Relaxed structures: GeSi2N4

In GeSi2N4, every Si atom was replaced by Sn or Hf. Each began in the structure of GeSi2N4, and the atoms and the lattice relaxed within its symmetry.

GeSn2N4 (Pm), relaxed in PBEsol (VASP):
{"group": "Pm", "cell": {"a": 8.294, "b": 3.309, "c": 8.567, "beta": 118.16}, "sites": [["Ge", "1a", 0.3916, 0, 0.228], ["Ge", "1b", 0.2411, 0.5, 0.847], ["N", "1a", 0.0071, 0, 0.3799], ["N", "1a", 0.3118, 0, 0.9805], ["N", "1a", 0.6409, 0, 0.3157], ["N", "1a", 0.6423, 0, 0.644], ["N", "1b", 0.3091, 0.5, 0.2804], ["N", "1b", 0.3368, 0.5, 0.6929], ["N", "1b", 0.7527, 0.5, 0.0211], ["N", "1b", 0.991, 0.5, 0.7043], ["Sn", "1a", 0.7521, 0, 0.1529], ["Sn", "1a", 0.8494, 0, 0.5732], ["Sn", "1b", 0.1701, 0.5, 0.4277], ["Sn", "1b", 0.604, 0.5, 0.7525]]}

GeHf2N4 (Pm), relaxed in PBEsol (VASP):
{"group": "Pm", "cell": {"a": 8.275, "b": 3.358, "c": 8.307, "beta": 115.26}, "sites": [["Ge", "1a", 0.3962, 0, 0.2383], ["Ge", "1b", 0.2319, 0.5, 0.8549], ["Hf", "1a", 0.7661, 0, 0.1495], ["Hf", "1a", 0.8531, 0, 0.5589], ["Hf", "1b", 0.1624, 0.5, 0.4472], ["Hf", "1b", 0.6008, 0.5, 0.7419], ["N", "1a", 0.0077, 0, 0.3671], ["N", "1a", 0.274, 0, 0.9855], ["N", "1a", 0.6374, 0, 0.3043], ["N", "1a", 0.6714, 0, 0.6589], ["N", "1b", 0.0018, 0.5, 0.666], ["N", "1b", 0.3275, 0.5, 0.3145], ["N", "1b", 0.3431, 0.5, 0.705], ["N", "1b", 0.7268, 0.5, 0.0079]]}
